Relaxed structures: Ca5Au2

In Ca5Au2, one Ca atom in 20 (3-fold site) was replaced by Sr or Hf. All runs used one cell of 28 atoms, in which the atoms and the lattice relaxed.

Ca5Au2 (P-1), relaxed in r2SCAN:
{"group": "P-1", "cell": {"a": 6.907, "b": 7.728, "c": 9.06, "alpha": 96.91, "beta": 112.34, "gamma": 90.05}, "sites": [["Au", "2i", 0.0986, 0.419, 0.7794], ["Au", "2i", 0.3191, 0.0811, 0.2205], ["Ca", "2i", 0.0751, 0.75, 0], ["Ca", "2i", 0.1383, 0.3163, 0.4358], ["Ca", "2i", 0.2975, 0.8165, 0.4359], ["Ca", "2i", 0.3026, 0.0792, 0.8181], ["Ca", "2i", 0.4848, 0.4207, 0.1822]]}

Ca5Au2 (P-1), relaxed in PBEsol:
{"group": "P-1", "cell": {"a": 6.782, "b": 7.704, "c": 8.911, "alpha": 97.03, "beta": 112.36, "gamma": 90.04}, "sites": [["Au", "2i", 0.0986, 0.4192, 0.7803], ["Au", "2i", 0.318, 0.0807, 0.2197], ["Ca", "2i", 0.0788, 0.7498, 0.0001], ["Ca", "2i", 0.1386, 0.3167, 0.4374], ["Ca", "2i", 0.2987, 0.8168, 0.4375], ["Ca", "2i", 0.2989, 0.0783, 0.8191], ["Ca", "2i", 0.4802, 0.4213, 0.1809]]}

Sr substituting for Ca (3-fold site) in Ca5Au2 (P-1), 1 in 20, relaxed in r2SCAN:
28
Lattice="8.4004 -3.4559 -0.0195 -0.9781 6.9491 7.6943 -1.001 -6.9305 7.6749" pbc="T T T"
Ca 4.551 -2.97 1.379
Ca 8.113 -2.939 1.891
Sr 3.368 0.541 2.414
Au 6.129 -4.929 3.199
Ca 1.081 -2.764 3.223
Ca 6.366 -0.714 4.461
Au 1.207 1.497 4.481
Ca 4.063 -3.998 5.235
Ca 7.657 -3.978 5.731
Ca 2.851 -0.523 6.284
Au 5.599 -8.921 7.047
Ca 0.621 -4.16 7.039
Au 5.644 -2.003 7.038
Ca 0.632 2.713 7.094
Ca 5.842 -6.163 8.262
Au 0.784 -1.425 8.302
Ca 5.816 0.748 8.275
Au 0.733 5.437 8.286
Ca 3.589 -2.867 9.079
Ca -1.23 0.544 9.599
Ca 2.361 0.559 10.122
Au 5.205 -4.872 10.903
Ca 0.122 -2.686 10.915
Ca 5.297 -0.717 12.131
Au 0.292 1.453 12.15
Ca 3.084 -3.974 12.938
Ca 6.664 -3.933 13.447
Ca 1.857 -0.538 13.948

Sr substituting for Ca (3-fold site) in Ca5Au2 (P-1), 1 in 20, relaxed in PBEsol:
28
Lattice="8.2577 -3.387 -0.0351 -0.9715 6.8211 7.6676 -1.0037 -6.8053 7.6493" pbc="T T T"
Ca 4.457 -2.909 1.364
Ca 7.976 -2.857 1.872
Sr 3.319 0.54 2.396
Au 6.025 -4.834 3.177
Ca 1.044 -2.687 3.215
Ca 6.256 -0.717 4.428
Au 1.182 1.469 4.46
Ca 3.97 -3.931 5.205
Ca 7.516 -3.923 5.693
Ca 2.806 -0.517 6.249
Au 5.497 -8.757 7.016
Ca 0.581 -4.112 7.021
Au 5.541 -1.97 7.003
Ca 0.597 2.63 7.075
Ca 5.73 -6.013 8.216
Ca 5.711 0.763 8.228
Au 0.749 -1.39 8.265
Au 0.709 5.338 8.255
Ca 3.494 -2.81 9.034
Ca -1.228 0.559 9.57
Ca 2.315 0.554 10.083
Au 5.098 -4.77 10.856
Ca 0.088 -2.609 10.88
Ca 5.195 -0.731 12.072
Au 0.259 1.422 12.105
Ca 2.989 -3.906 12.884
Ca -1.732 -0.498 13.423
Ca 1.813 -0.528 13.901

Sr substituting for Ca (3-fold site) in Ca5Au2 (P-1), 1 in 20, relaxed in HSE06:
28
Lattice="8.5024 -3.4893 -0.0072 -0.9864 6.9972 7.7721 -0.9941 -6.9789 7.7549" pbc="T T T"
Ca 4.605 -2.991 1.402
Ca 8.215 -2.962 1.924
Sr 3.411 0.548 2.439
Au 6.207 -4.962 3.244
Ca 1.106 -2.781 3.259
Ca 6.443 -0.729 4.515
Au 1.235 1.497 4.528
Ca 4.117 -4.037 5.301
Ca -0.742 -0.534 5.808
Ca 2.9 -0.535 6.349
Au 5.688 -8.998 7.131
Ca 0.64 -4.195 7.116
Au 5.725 -2.033 7.121
Ca 0.643 2.726 7.168
Ca 5.928 -6.209 8.358
Au 0.804 -1.429 8.389
Ca 5.895 0.746 8.372
Au 0.752 5.481 8.373
Ca 3.641 -2.886 9.181
Ca -1.231 0.554 9.699
Ca 2.405 0.565 10.227
Au 5.278 -4.905 11.026
Ca 0.146 -2.705 11.03
Ca 5.377 -0.733 12.264
Au 0.312 1.454 12.277
Ca 3.136 -4.014 13.084
Ca 6.764 -3.981 13.598
Ca 1.905 -0.549 14.095

Hf substituting for Ca (3-fold site) in Ca5Au2 (P-1), 1 in 20, relaxed in r2SCAN:
28
Lattice="8.4132 -3.5652 -0.0235 -1.1225 6.8276 7.5895 -0.8824 -6.8446 7.636" pbc="T T T"
Au 1.968 -1.174 0.682
Ca 4.594 -2.791 1.438
Ca -0.219 0.512 1.932
Hf 3.293 0.486 2.486
Au 6.121 -4.909 3.176
Ca 1.283 -2.603 3.2
Au 1.43 1.256 4.338
Ca 6.109 -0.873 4.358
Ca 4.077 -4.036 5.193
Ca -0.724 -0.514 5.688
Ca 2.856 -0.652 6.168
Au 5.82 -8.955 6.988
Au 5.659 -2.148 7.014
Ca 0.541 2.737 6.976
Ca 0.673 -4.344 7.12
Ca 5.82 -6.235 8.201
Au 0.735 -1.526 8.209
Ca 5.737 0.594 8.23
Ca 3.509 -3.039 9
Ca 7.121 -3.12 9.521
Ca 2.294 0.481 9.967
Au 4.859 -5.095 10.719
Ca 0.173 -2.837 10.819
Ca 5.322 -0.826 11.979
Au 0.215 1.423 11.998
Ca 3.076 -4.059 12.829
Ca 6.646 -4.153 13.24
Ca 1.85 -0.578 13.77

Hf substituting for Ca (3-fold site) in Ca5Au2 (P-1), 1 in 20, relaxed in PBEsol:
28
Lattice="8.2625 -3.4768 -0.0375 -1.0945 6.7069 7.5727 -0.8981 -6.719 7.6095" pbc="T T T"
Au 1.909 -1.142 0.654
Ca 4.489 -2.723 1.428
Ca -0.229 0.537 1.926
Hf 3.244 0.494 2.463
Au 6.012 -4.794 3.163
Ca 1.24 -2.51 3.195
Ca 5.998 -0.879 4.328
Au 1.387 1.238 4.323
Ca 3.977 -3.956 5.177
Ca -0.721 -0.525 5.684
Ca 2.815 -0.63 6.154
Au 5.679 -8.787 6.949
Au 5.549 -2.084 6.99
Ca 0.525 2.67 6.956
Ca 0.654 -4.291 7.111
Ca 5.69 -6.083 8.149
Au 0.711 -1.485 8.185
Ca 5.642 0.642 8.191
Ca 3.417 -2.962 8.978
Ca 6.981 -3.015 9.476
Ca 2.257 0.492 9.94
Au 4.79 -4.984 10.685
Ca 0.121 -2.753 10.783
Ca 5.239 -0.808 11.935
Au 0.189 1.41 11.963
Ca 2.987 -3.978 12.771
Ca 6.507 -4.07 13.184
Ca 1.817 -0.576 13.711

Hf substituting for Ca (3-fold site) in Ca5Au2 (P-1), 1 in 20, relaxed in HSE06:
28
Lattice="8.5112 -3.5738 -0.0204 -1.1202 6.8731 7.6778 -0.8956 -6.8751 7.7091" pbc="T T T"
Au 2.011 -1.128 0.699
Ca 4.637 -2.776 1.464
Ca -0.22 0.529 1.96
Hf 3.334 0.51 2.537
Au 6.198 -4.915 3.208
Ca 1.292 -2.596 3.224
Ca 6.188 -0.872 4.409
Au 1.454 1.255 4.391
Ca 4.122 -4.058 5.241
Ca -0.73 -0.522 5.75
Ca 2.898 -0.659 6.229
Au 5.876 -9.007 7.059
Au 5.722 -2.161 7.089
Ca 0.564 2.773 7.051
Ca 0.693 -4.376 7.2
Ca 5.877 -6.256 8.289
Au 0.756 -1.517 8.296
Ca 5.804 0.62 8.318
Ca 3.553 -3.036 9.101
Ca 7.215 -3.11 9.625
Ca 2.339 0.507 10.067
Au 4.909 -5.107 10.83
Ca 0.183 -2.848 10.928
Ca 5.403 -0.811 12.115
Au 0.231 1.441 12.122
Ca 3.116 -4.076 12.967
Ca 6.739 -4.161 13.379
Ca 1.891 -0.58 13.902
